Relaxed structures: Na2MgHgF6

In Na2MgHgF6, every Hg atom was replaced by Cu, Zn or Cd. Each began in the structure of Na2MgHgF6, and the atoms and the lattice relaxed within its symmetry.

Na2MgHgF6 (R3), relaxed in r2SCAN (VASP):
{"group": "R3", "cell": {"a": 5.555, "c": 30.112}, "sites": [["F", "9b", 0.0226, 0.6161, 0.9809], ["F", "9b", 0.031, 0.6282, 0.4823], ["F", "9b", 0.052, 0.3432, 0.5568], ["F", "9b", 0.0567, 0.3433, 0.0545], ["Hg", "3a", 0, 0, 0.1027], ["Hg", "3a", 0, 0, 0.5037], ["Mg", "3a", 0, 0, 0.3529], ["Mg", "3a", 0, 0, 0.8572], ["Na", "3a", 0, 0, 0.255], ["Na", "3a", 0, 0, 0.6049], ["Na", "3a", 0, 0, 0.6994], ["Na", "3a", 0, 0, 0.9954]]}

Na2MgHgF6 (R3), relaxed in PBEsol (GPAW):
{"group": "R3", "cell": {"a": 5.593, "c": 30.324}, "sites": [["F", "9b", 0.0231, 0.6156, 0.9813], ["F", "9b", 0.0303, 0.6332, 0.4813], ["F", "9b", 0.0533, 0.3435, 0.556], ["F", "9b", 0.058, 0.3408, 0.055], ["Hg", "3a", 0, 0, 0.1029], ["Hg", "3a", 0, 0, 0.5045], ["Mg", "3a", 0, 0, 0.3534], ["Mg", "3a", 0, 0, 0.8559], ["Na", "3a", 0, 0, 0.2546], ["Na", "3a", 0, 0, 0.6052], ["Na", "3a", 0, 0, 0.7011], ["Na", "3a", 0, 0, 0.996]]}

Na2MgCuF6 (R3), spin-polarized, unstable to distortion according to a learned potential, relaxed in PBEsol (GPAW):
{"group": "R3", "cell": {"a": 5.377, "c": 28.756}, "sites": [["Cu", "3a", 0, 0, 0.1049], ["Cu", "3a", 0, 0, 0.5063], ["F", "9b", 0.0027, 0.3843, 0.2158], ["F", "9b", 0.0118, 0.4017, 0.729], ["F", "9b", 0.0138, 0.6758, 0.8092], ["F", "9b", 0.0193, 0.6097, 0.9837], ["Mg", "3a", 0, 0, 0.3596], ["Mg", "3a", 0, 0, 0.8457], ["Na", "3a", 0, 0, 0.2532], ["Na", "3a", 0, 0, 0.6043], ["Na", "3a", 0, 0, 0.7076], ["Na", "3a", 0, 0, 0.9999]]}

Na2MgZnF6 (R3), relaxed in PBEsol (GPAW):
{"group": "R3", "cell": {"a": 5.384, "c": 28.858}, "sites": [["F", "9b", 0.0049, 0.6548, 0.476], ["F", "9b", 0.0069, 0.3873, 0.2158], ["F", "9b", 0.01, 0.4018, 0.7289], ["F", "9b", 0.0196, 0.6107, 0.9836], ["Mg", "3a", 0, 0, 0.3594], ["Mg", "3a", 0, 0, 0.847], ["Na", "3a", 0, 0, 0.2535], ["Na", "3a", 0, 0, 0.6045], ["Na", "3a", 0, 0, 0.7076], ["Na", "3a", 0, 0, 0], ["Zn", "3a", 0, 0, 0.1049], ["Zn", "3a", 0, 0, 0.5046]]}

Na2MgCdF6 (R3), relaxed in PBEsol (GPAW):
{"group": "R3", "cell": {"a": 5.536, "c": 29.866}, "sites": [["Cd", "3a", 0, 0, 0.1039], ["Cd", "3a", 0, 0, 0.5048], ["F", "9b", 0.0223, 0.6148, 0.982], ["F", "9b", 0.0244, 0.717, 0.8124], ["F", "9b", 0.0506, 0.338, 0.5536], ["F", "9b", 0.0599, 0.3366, 0.0574], ["Mg", "3a", 0, 0, 0.3554], ["Mg", "3a", 0, 0, 0.8529], ["Na", "3a", 0, 0, 0.2547], ["Na", "3a", 0, 0, 0.6055], ["Na", "3a", 0, 0, 0.7034], ["Na", "3a", 0, 0, 0.9976]]}
